Relaxed structures: Ge3Si2C3

In Ge3Si2C3, every Ge atom was replaced by Sn or Pb. Each began in the structure of Ge3Si2C3, and the atoms and the lattice relaxed within its symmetry.

Ge3Si2C3 (Fmm2), relaxed in BEEF-vdW (VASP):
{"group": "Fmm2", "cell": {"a": 6.748, "b": 6.848, "c": 9.509}, "sites": [["C", "4a", 0, 0, 0.9896], ["C", "8b", 0.25, 0.25, 0.2577], ["Ge", "4a", 0, 0, 0.4942], ["Ge", "8d", 0.2211, 0, 0.1357], ["Si", "8c", 0, 0.2194, 0.8648]]}

Ge3Si2C3 (Fmm2), relaxed in r2SCAN+SOC (our DFT code):
{"group": "Fmm2", "cell": {"a": 6.696, "b": 6.778, "c": 9.423}, "sites": [["C", "4a", 0, 0, 0.991], ["C", "8b", 0.25, 0.25, 0.2569], ["Ge", "4a", 0, 0, 0.4949], ["Ge", "8d", 0.2215, 0, 0.1354], ["Si", "8c", 0, 0.2199, 0.8648]]}

Ge3Si2C3 (Fmm2), relaxed in HISS (our DFT code):
{"group": "Fmm2", "cell": {"a": 6.652, "b": 6.725, "c": 9.356}, "sites": [["C", "4a", 0, 0, 0.992], ["C", "8b", 0.25, 0.25, 0.2562], ["Ge", "4a", 0, 0, 0.4951], ["Ge", "8d", 0.2213, 0, 0.1356], ["Si", "8c", 0, 0.2197, 0.8646]]}

Ge3Si2C3 (Fmm2), relaxed in LDA (CP2K):
{"group": "Fmm2", "cell": {"a": 6.617, "b": 6.693, "c": 9.305}, "sites": [["C", "4a", 0, 0, 0.992], ["C", "8b", 0.25, 0.25, 0.2563], ["Ge", "4a", 0, 0, 0.4957], ["Ge", "8d", 0.2216, 0, 0.1353], ["Si", "8c", 0, 0.2197, 0.8646]]}

Sn3Si2C3 (Fmm2), unstable to distortion according to a learned potential, relaxed in r2SCAN (our DFT code):
{"group": "Fmm2", "cell": {"a": 6.31, "b": 7.37, "c": 12.149}, "sites": [["C", "4a", 0, 0, 0.9247], ["C", "8b", 0.25, 0.25, 0.2726], ["Si", "8c", 0, 0.2173, 0.8554], ["Sn", "4a", 0, 0, 0.4836], ["Sn", "8d", 0.2179, 0, 0.1679]]}

Sn3Si2C3 (Fmm2), unstable to distortion according to a learned potential, relaxed in PBEsol (our DFT code):
{"group": "Fmm2", "cell": {"a": 6.398, "b": 7.419, "c": 11.454}, "sites": [["C", "4a", 0, 0, 0.94], ["C", "8b", 0.25, 0.25, 0.2708], ["Si", "8c", 0, 0.2122, 0.8572], ["Sn", "4a", 0, 0, 0.4803], ["Sn", "8d", 0.2145, 0, 0.1619]]}

Sn3Si2C3 (Fmm2), unstable to distortion according to a learned potential, relaxed in BEEF-vdW (VASP):
{"group": "Fmm2", "cell": {"a": 6.285, "b": 7.44, "c": 12.591}, "sites": [["C", "4a", 0, 0, 0.9229], ["C", "8b", 0.25, 0.25, 0.2744], ["Si", "8c", 0, 0.2145, 0.8546], ["Sn", "4a", 0, 0, 0.479], ["Sn", "8d", 0.2253, 0, 0.1701]]}

Sn3Si2C3 (Fmm2), unstable to distortion according to a learned potential, relaxed in r2SCAN+SOC (our DFT code):
{"group": "Fmm2", "cell": {"a": 6.316, "b": 7.369, "c": 12.121}, "sites": [["C", "4a", 0, 0, 0.9249], ["C", "8b", 0.25, 0.25, 0.2726], ["Si", "8c", 0, 0.2173, 0.8554], ["Sn", "4a", 0, 0, 0.4838], ["Sn", "8d", 0.2174, 0, 0.1676]]}

Sn3Si2C3 (Fmm2), unstable to distortion according to a learned potential, relaxed in HISS (our DFT code):
{"group": "Fmm2", "cell": {"a": 6.219, "b": 7.283, "c": 12.176}, "sites": [["C", "4a", 0, 0, 0.9269], ["C", "8b", 0.25, 0.25, 0.2715], ["Si", "8c", 0, 0.2178, 0.8547], ["Sn", "4a", 0, 0, 0.483], ["Sn", "8d", 0.2184, 0, 0.1688]]}

Sn3Si2C3 (Fmm2), unstable to distortion according to a learned potential, relaxed in HSE06 (our DFT code):
{"group": "Fmm2", "cell": {"a": 6.205, "b": 7.349, "c": 12.268}, "sites": [["C", "4a", 0, 0, 0.928], ["C", "8b", 0.25, 0.25, 0.2717], ["Si", "8c", 0, 0.2149, 0.8552], ["Sn", "4a", 0, 0, 0.4794], ["Sn", "8d", 0.2216, 0, 0.1694]]}

Pb3Si2C3 (Fmm2), unstable to distortion according to a learned potential, relaxed in PBEsol (our DFT code):
{"group": "Fmm2", "cell": {"a": 6.218, "b": 7.592, "c": 13.03}, "sites": [["C", "4a", 0, 0, 0.9332], ["C", "8b", 0.25, 0.25, 0.2828], ["Pb", "4a", 0, 0, 0.4609], ["Pb", "8d", 0.2379, 0, 0.1679], ["Si", "8c", 0, 0.1943, 0.8522]]}

Pb3Si2C3 (Fmm2), unstable to distortion according to a learned potential, relaxed in BEEF-vdW (VASP):
{"group": "Fmm2", "cell": {"a": 6.291, "b": 7.648, "c": 13.757}, "sites": [["C", "4a", 0, 0, 0.9278], ["C", "8b", 0.25, 0.25, 0.2866], ["Pb", "4a", 0, 0, 0.4601], ["Pb", "8d", 0.2396, 0, 0.1705], ["Si", "8c", 0, 0.1903, 0.849]]}

Pb3Si2C3 (Fmm2), unstable to distortion according to a learned potential, relaxed in r2SCAN+SOC (our DFT code):
{"group": "Fmm2", "cell": {"a": 6.24, "b": 7.585, "c": 13.32}, "sites": [["C", "4a", 0, 0, 0.9239], ["C", "8b", 0.25, 0.25, 0.283], ["Pb", "4a", 0, 0, 0.4653], ["Pb", "8d", 0.2371, 0, 0.1708], ["Si", "8c", 0, 0.2001, 0.8516]]}

Pb3Si2C3 (Fmm2), unstable to distortion according to a learned potential, relaxed in HISS (our DFT code):
{"group": "Fmm2", "cell": {"a": 6.179, "b": 7.563, "c": 13.024}, "sites": [["C", "4a", 0, 0, 0.9245], ["C", "8b", 0.25, 0.25, 0.2808], ["Pb", "4a", 0, 0, 0.4664], ["Pb", "8d", 0.236, 0, 0.171], ["Si", "8c", 0, 0.2026, 0.8528]]}

Pb3Si2C3 (Fmm2), unstable to distortion according to a learned potential, relaxed in HSE06 (our DFT code):
{"group": "Fmm2", "cell": {"a": 6.209, "b": 7.587, "c": 13.228}, "sites": [["C", "4a", 0, 0, 0.9298], ["C", "8b", 0.25, 0.25, 0.283], ["Pb", "4a", 0, 0, 0.4618], ["Pb", "8d", 0.2375, 0, 0.1701], ["Si", "8c", 0, 0.1938, 0.8511]]}

Pb3Si2C3 (Fmm2), unstable to distortion according to a learned potential, relaxed in LDA (CP2K):
{"group": "Fmm2", "cell": {"a": 6.162, "b": 7.471, "c": 12.644}, "sites": [["C", "4a", 0, 0, 0.9259], ["C", "8b", 0.25, 0.25, 0.2791], ["Pb", "4a", 0, 0, 0.47], ["Pb", "8d", 0.2323, 0, 0.1686], ["Si", "8c", 0, 0.2065, 0.8544]]}

Sn3Si2C3 (Fmm2), held on the lattice of Ge3Si2C3, relaxed in BEEF-vdW (VASP):
{"group": "Fmm2", "cell": {"a": 6.748, "b": 6.848, "c": 9.509}, "sites": [["C", "4a", 0, 0, 0.972], ["C", "8b", 0.25, 0.25, 0.2713], ["Si", "8c", 0, 0.2062, 0.8578], ["Sn", "4a", 0, 0, 0.4823], ["Sn", "8d", 0.2077, 0, 0.1438]]}

Sn3Si2C3 (Fmm2), held on the lattice of Ge3Si2C3, relaxed in r2SCAN+SOC (our DFT code):
{"group": "Fmm2", "cell": {"a": 6.696, "b": 6.778, "c": 9.423}, "sites": [["C", "4a", 0, 0, 0.9727], ["C", "8b", 0.25, 0.25, 0.2704], ["Si", "8c", 0, 0.2075, 0.8582], ["Sn", "4a", 0, 0, 0.484], ["Sn", "8d", 0.2075, 0, 0.143]]}

Sn3Si2C3 (Fmm2), held on the lattice of Ge3Si2C3, relaxed in HISS (our DFT code):
{"group": "Fmm2", "cell": {"a": 6.652, "b": 6.725, "c": 9.356}, "sites": [["C", "4a", 0, 0, 0.9752], ["C", "8b", 0.25, 0.25, 0.2692], ["Si", "8c", 0, 0.2075, 0.8589], ["Sn", "4a", 0, 0, 0.4837], ["Sn", "8d", 0.209, 0, 0.1425]]}

Sn3Si2C3 (Fmm2), held on the lattice of Ge3Si2C3, relaxed in HSE06 (our DFT code):
{"group": "Fmm2", "cell": {"a": 6.689, "b": 6.769, "c": 9.401}, "sites": [["C", "4a", 0, 0, 0.9745], ["C", "8b", 0.25, 0.25, 0.2699], ["Si", "8c", 0, 0.207, 0.8585], ["Sn", "4a", 0, 0, 0.4832], ["Sn", "8d", 0.2086, 0, 0.1428]]}
